Relaxed structures: CoAs2

One point defect at a time was put into CoAs2: Co vacancy; As-on-Co antisite; As vacancy (site 2 of 2). The perfect cell has 36 atoms. Its lattice was held, and the atoms relaxed.

CoAs2 (P-1), relaxed in PBEsol (VASP):
{"group": "P-1", "cell": {"a": 5.807, "b": 5.855, "c": 5.914, "alpha": 116.21, "beta": 90.0, "gamma": 90.0}, "sites": [["As", "2i", 0.1347, 0.8469, 0.1309], ["As", "2i", 0.1366, 0.3432, 0.6753], ["As", "2i", 0.3635, 0.3431, 0.1753], ["As", "2i", 0.3652, 0.847, 0.6309], ["Co", "2i", 0.0004, 0.2722, 0.2865], ["Co", "2i", 0.4997, 0.2722, 0.7865]]}

A neutral Co vacancy in CoAs2 (P-1), 36-atom cell, relaxed in PBEsol (VASP):
35
Lattice="5.8553 5.807 -0.0233 2.5912 -5.807 -5.3159 -3.2641 5.807 -5.2925" pbc="T T T"
As 3.946 5.019 -9.933
Co 3.023 2.884 -9.463
Co 0.167 0.002 -9.092
As 2.298 0.782 -8.772
As -0.75 2.107 -8.646
As 2.698 -2.136 -7.262
As 2.704 3.742 -7.274
As -0.417 5.011 -7.062
As 5.584 5.052 -6.974
Co 1.74 5.819 -6.849
Co 4.771 2.923 -6.456
Co -1.092 2.899 -6.428
As 6.904 2.098 -6.262
As 1.085 2.162 -6.226
As 1.044 7.905 -6.218
As 3.816 0.823 -6.075
As 3.849 6.575 -6.016
As 1.263 -0.813 -4.67
As 1.335 5.049 -4.59
As 4.13 -2.131 -4.401
As -1.709 3.713 -4.36
As 4.129 3.693 -4.394
Co 0.437 2.906 -4.177
Co 6.272 2.885 -4.203
Co 3.368 -0.015 -3.891
Co 3.431 5.804 -3.801
As -0.281 0.801 -3.588
As 5.553 0.773 -3.646
As 2.51 2.118 -3.364
As 2.536 7.935 -3.361
As 5.922 3.68 -1.979
As 2.856 5.011 -1.731
Co 5.012 5.799 -1.551
Co 2.162 2.885 -1.134
As 1.246 0.766 -0.69

A neutral As-on-Co antisite in CoAs2 (P-1), 36-atom cell, relaxed in PBEsol (VASP):
36
Lattice="5.8553 5.807 -0.0233 2.5912 -5.807 -5.3159 -3.2641 5.807 -5.2925" pbc="T T T"
As 3.859 5.003 -9.981
Co 3.01 2.89 -9.502
Co 0.042 -0.005 -9.301
As 2.201 0.787 -9.024
As -0.724 2.112 -8.68
As 2.684 3.712 -7.293
As 5.358 5.016 -7.231
As -0.399 5.001 -6.999
Co 1.747 5.816 -6.814
As 1.856 -0.04 -6.684
Co 4.763 2.932 -6.479
Co -1.125 2.902 -6.444
As 6.879 2.105 -6.242
As 1.025 2.277 -6.209
As 1.051 7.909 -6.23
As 3.844 6.581 -6.028
As 4.029 0.826 -5.857
As 1.329 5.043 -4.586
As 4.151 -2.11 -4.389
As -1.765 3.7 -4.402
As 4.158 3.711 -4.409
As 1.41 -0.811 -4.343
Co 0.406 2.91 -4.166
Co 6.31 2.92 -4.159
Co 3.428 5.805 -3.822
Co 3.493 0.001 -3.717
As -0.291 0.804 -3.586
As 5.624 0.809 -3.569
As 2.546 2.136 -3.363
As 2.498 7.918 -3.379
As 0.138 3.495 -1.973
As 5.912 3.697 -1.965
As 2.857 5.006 -1.744
Co 4.99 5.81 -1.551
Co 2.174 2.885 -1.141
As 1.226 0.781 -0.793

A neutral As vacancy (site 2 of 2) in CoAs2 (P-1), 36-atom cell, spin-polarized, relaxed in PBEsol (VASP):
35
Lattice="5.8553 5.807 -0.0233 2.5912 -5.807 -5.3159 -3.2641 5.807 -5.2925" pbc="T T T"
As 3.952 5.01 -9.886
Co 3.112 2.874 -9.487
Co 0.19 0.007 -9.095
As 2.342 0.798 -8.893
As -0.727 2.132 -8.663
As 2.65 -2.125 -7.256
As 5.386 4.98 -7.094
As -0.437 5.036 -7.029
Co 1.714 -0.005 -6.837
Co 1.672 5.89 -6.832
Co 4.767 2.859 -6.507
Co -1.111 2.91 -6.444
As 6.888 2.099 -6.264
As 0.976 2.04 -6.193
As 1.029 7.95 -6.224
As 3.817 0.785 -6.013
As 3.801 6.586 -6.032
As 1.374 -0.796 -4.614
As 1.368 5.034 -4.629
As 4.109 3.689 -4.476
As -1.695 3.704 -4.373
As 4.236 -2.11 -4.286
Co 0.459 2.9 -4.183
Co 6.298 2.906 -4.206
Co 3.447 0.007 -3.785
Co 3.455 5.804 -3.804
As -0.252 0.777 -3.581
As 5.587 0.815 -3.606
As 2.532 2.135 -3.354
As 2.547 7.92 -3.364
As 5.929 3.696 -2.01
As 2.847 5.015 -1.732
Co 5.011 5.799 -1.524
Co 2.132 2.917 -1.127
As 1.224 0.801 -0.691
